Relaxed structures: CrCo5As

In CrCo5As, one Co atom in 20 (12-fold site) was replaced by Ni or Rh. All runs used one cell of 28 atoms, in which the atoms and the lattice relaxed.

Ni substituting for Co (12-fold site) in CrCo5As (P4/mmm), 1 in 20, spin-polarized, relaxed in r2SCAN (doubtful):
{"group": "I4/mmm", "cell": {"a": 7.263, "c": 12.371}, "sites": [["As", "4d", 0, 0.5, 0.25], ["As", "4e", 0, 0, 0.2499], ["Co", "2b", 0, 0, 0.5], ["Co", "4c", 0, 0.5, 0], ["Co", "16n", 0, 0.2496, 0.3679], ["Co", "16n", 0, 0.2504, 0.1339], ["Cr", "8h", 0.2487, 0.2487, 0], ["Ni", "2a", 0, 0, 0]]}

Ni substituting for Co (12-fold site) in CrCo5As (P4/mmm), 1 in 20, spin-polarized, relaxed in PBEsol:
{"group": "I4/mmm", "cell": {"a": 7.092, "c": 12.486}, "sites": [["As", "4d", 0, 0.5, 0.25], ["As", "4e", 0, 0, 0.2504], ["Co", "2a", 0, 0, 0], ["Co", "4c", 0, 0.5, 0], ["Co", "16n", 0, 0.2496, 0.1303], ["Co", "16n", 0, 0.2505, 0.3694], ["Cr", "8h", 0.2483, 0.2483, 0], ["Ni", "2b", 0, 0, 0.5]]}

Rh substituting for Co (12-fold site) in CrCo5As (P4/mmm), 1 in 20, spin-polarized, relaxed in r2SCAN (doubtful):
{"group": "I4/mmm", "cell": {"a": 7.27, "c": 12.618}, "sites": [["As", "4d", 0, 0.5, 0.25], ["As", "4e", 0, 0, 0.2497], ["Co", "2b", 0, 0, 0.5], ["Co", "4c", 0, 0.5, 0], ["Co", "16n", 0, 0.2492, 0.3674], ["Co", "16n", 0, 0.2537, 0.1362], ["Cr", "8h", 0.2496, 0.2496, 0.5], ["Rh", "2a", 0, 0, 0]]}

Rh substituting for Co (12-fold site) in CrCo5As (P4/mmm), 1 in 20, spin-polarized, relaxed in PBEsol:
{"group": "I4/mmm", "cell": {"a": 7.113, "c": 12.567}, "sites": [["As", "4d", 0, 0.5, 0.25], ["As", "4e", 0, 0, 0.2504], ["Co", "2a", 0, 0, 0], ["Co", "4c", 0, 0.5, 0], ["Co", "16n", 0, 0.2493, 0.1304], ["Co", "16n", 0, 0.2536, 0.367], ["Cr", "8h", 0.2465, 0.2465, 0], ["Rh", "2b", 0, 0, 0.5]]}
